Relaxed structures: Ba3SnO

Superlattices of Ba3SnO and Ba3GeO were built with (110) interfaces. Each has n planes of Sn and then n of Ge, and n was varied. Each stands free: its atoms and lattice relaxed, so the two kinds of layer share one in-plane lattice. The two pure crystals are given unstrained, in the same structure.

Ba3SnO (Pm-3m), relaxed in SOGGA (VASP):
{"group": "Pm-3m", "cell": {"a": 5.37}, "sites": [["Ba", "3c", 0, 0.5, 0.5], ["O", "1b", 0.5, 0.5, 0.5], ["Sn", "1a", 0, 0, 0]]}

Ba6SnGeO2 (P4/mmm), 1 + 1 superlattice, unstable to distortion according to a learned potential, relaxed in r2SCAN (VASP):
{"group": "P4/mmm", "cell": {"a": 7.665, "c": 5.415}, "sites": [["Ba", "2f", 0, 0.5, 0], ["Ba", "4k", 0.2465, 0.2465, 0.5], ["Ge", "1a", 0, 0, 0], ["O", "2e", 0, 0.5, 0.5], ["Sn", "1c", 0.5, 0.5, 0]]}

Ba6SnGeO2 (P4/mmm), 1 + 1 superlattice, unstable to distortion according to a learned potential, relaxed in PBEsol (VASP):
{"group": "P4/mmm", "cell": {"a": 7.563, "c": 5.342}, "sites": [["Ba", "2f", 0, 0.5, 0], ["Ba", "4k", 0.2465, 0.2465, 0.5], ["Ge", "1a", 0, 0, 0], ["O", "2e", 0, 0.5, 0.5], ["Sn", "1c", 0.5, 0.5, 0]]}

Ba6SnGeO2 (P4/mmm), 1 + 1 superlattice, unstable to distortion according to a learned potential, relaxed in SOGGA (VASP):
{"group": "P4/mmm", "cell": {"a": 7.536, "c": 5.323}, "sites": [["Ba", "2f", 0, 0.5, 0], ["Ba", "4k", 0.2464, 0.2464, 0.5], ["Ge", "1a", 0, 0, 0], ["O", "2e", 0, 0.5, 0.5], ["Sn", "1c", 0.5, 0.5, 0]]}

Ba6SnGeO2 (Pmma), 2 + 2 superlattice, unstable to distortion according to a learned potential, relaxed in PBEsol (VASP):
{"group": "Pmma", "cell": {"a": 7.567, "b": 5.346, "c": 15.111}, "sites": [["Ba", "2b", 0, 0.5, 0], ["Ba", "2d", 0, 0.5, 0.5], ["Ba", "2e", 0.25, 0, 0.129], ["Ba", "2e", 0.25, 0, 0.6206], ["Ba", "4j", 0.0031, 0.5, 0.2534], ["Ge", "2e", 0.25, 0, 0.3771], ["O", "2f", 0.25, 0.5, 0.1263], ["O", "2f", 0.25, 0.5, 0.6237], ["Sn", "2e", 0.25, 0, 0.8732]]}

Ba6SnGeO2 (Pmma), 2 + 2 superlattice, unstable to distortion according to a learned potential, relaxed in SOGGA (VASP):
{"group": "Pmma", "cell": {"a": 7.539, "b": 5.327, "c": 15.056}, "sites": [["Ba", "2b", 0, 0.5, 0], ["Ba", "2d", 0, 0.5, 0.5], ["Ba", "2e", 0.25, 0, 0.1291], ["Ba", "2e", 0.25, 0, 0.6206], ["Ba", "4j", 0.0034, 0.5, 0.2535], ["Ge", "2e", 0.25, 0, 0.3771], ["O", "2f", 0.25, 0.5, 0.1262], ["O", "2f", 0.25, 0.5, 0.6238], ["Sn", "2e", 0.25, 0, 0.8732]]}

Ba3GeO (Pm-3m), unstable to distortion according to a learned potential, relaxed in PBEsol (VASP):
{"group": "Pm-3m", "cell": {"a": 5.303}, "sites": [["Ba", "3c", 0, 0.5, 0.5], ["Ge", "1a", 0, 0, 0], ["O", "1b", 0.5, 0.5, 0.5]]}

Ba3GeO (Pm-3m), unstable to distortion according to a learned potential, relaxed in SOGGA (VASP):
{"group": "Pm-3m", "cell": {"a": 5.283}, "sites": [["Ba", "3c", 0, 0.5, 0.5], ["Ge", "1a", 0, 0, 0], ["O", "1b", 0.5, 0.5, 0.5]]}
